Computed properties of Ta2Nb3N5 (Cm)

The starting structure is that of NbN (P-6m2), with 2/5 of the Nb replaced by Ta in one ordered arrangement.

Structure relaxed by PBE in the program VASP. Relaxed separately: the machine-learned potential PET-MAD-S 1.6.

Computing times, on virtual CPUs of a shared server
Method | k-points | One run
PBE (VASP) | 11×6×11 | 2.9 min on 8 CPUs
PET-MAD-S 1.6 | n/a | under 1 s on 1 CPU
One run is the wall time to compute the 10-atom cell from scratch, at fixed geometry with those k-points, plus any analysis of its bands, orbitals and charges, which differs between methods.

The density of states is a broadened average over interpolated bands, and can be 20% or more from the value at the Fermi level itself.

The crystal is monoclinic (Cm). Its primitive cell in POSCAR format:
Ta2Nb3N5
1.0
-2.9574 0 0
0 -0.5684 5.8512
1.4787 6.321 0
N Nb Ta
5 3 2
Direct
0.5344 0.1342 0.0688
0.1341 0.5325 0.2682
0.733 0.9336 0.466
0.3325 0.3343 0.665
0.9327 0.7321 0.8653
0.367 0.9671 0.734
0.9667 0.3665 0.9333
0.5661 0.7654 0.1321
0.1667 0.1663 0.3335
0.7668 0.568 0.5337

At 0 K, PET-MAD-S 1.6 finds no imaginary vibration in a supercell of 20 atoms.

Property | PBE | PET-MAD-S 1.6
Formation energy (eV/atom) | −1.168 | −1.370
Volume per atom (Å³) | 10.94 | 10.85
Bulk modulus (GPa) | n/a | 280
Density of states at E_F (states/eV per atom) | 0.07 | n/a

It has no band gap in PBE, and the states at the Fermi level are mainly Nb d and Ta d.